Crystal record: Pb2MgSnSe2S2 (Pm)

This crystal was built from Pb2CdSnSe4 (P2/m) by making a 3 + 3 superlattice of Se and S (100) planes (on the ordered crystal's own axes), then replacing Cd by Mg.

VASP relaxed the cell in PBEsol, with PBE PAW potentials (Mg, S, Se, Sn_d, Pb_d), a 450 eV cutoff, Gaussian smearing of 0.02 eV. A copy was also relaxed with the machine-learned potential PET-MAD-S 1.6.

Computing times, on virtual CPUs of a shared Intel Xeon server
Method | k-points | One run
PBEsol (VASP) | 5×3×1 | 11 min on 1 CPU
r2SCAN (VASP) | 5×3×1 | 9.5 min on 2 CPUs
MS-B86bl (VASP) | 5×3×1 | 12 min on 2 CPUs
HSE06 (VASP) | 4×2×1 | 9.1 min on 16 CPUs
PET-MAD-S 1.6 | n/a | under 1 s on 1 CPU
One run is the wall time to compute the 24-atom cell from scratch, at fixed geometry with those k-points, plus any analysis of its bands, orbitals and charges, which differs between methods. Semilocal runs correct the energies, forces and stresses of HSE06 (VASP) for a coarse k-mesh, and a single run's time leaves them out.

The formation energy's elemental references include the S8 molecule.

The crystal is monoclinic (Pm). Its primitive cell in POSCAR format:
Pb2MgSnSe2S2
1.0
0 -4.0967 0
-0.0393 0 7.1698
-20.0073 0 0.0474
S Se Mg Sn Pb
6 6 3 3 6
Direct
0 0.6429 0.0827
0 0.311 0.4033
0 0.0174 0.2553
0.5 0.1893 0.0879
0.5 0.861 0.4066
0.5 0.4782 0.253
0 0.9788 0.7422
0 0.3506 0.9296
0 0.6847 0.5833
0.5 0.518 0.7485
0.5 0.8141 0.9255
0.5 0.1507 0.5778
0.5 0.4983 0.0132
0.5 0.8329 0.6637
0.5 0.1682 0.3302
0 0.3341 0.17
0 0.6664 0.8364
0 0.0027 0.4878
0 0.001 0.0091
0 0.3326 0.6635
0 0.6669 0.3305
0.5 0.8357 0.1705
0.5 0.1665 0.8375
0.5 0.498 0.4918

At 0 K, PET-MAD-S 1.6 finds no imaginary vibration in a supercell of 48 atoms.

Formation energy (eV/atom): PBEsol gives −0.683, PET-MAD-S 1.6 gives −0.794
Volume per atom (Å³): PBEsol gives 24.49, PET-MAD-S 1.6 gives 25.46
Bulk modulus (GPa): PET-MAD-S 1.6 gives 47

It has no band gap in PBEsol.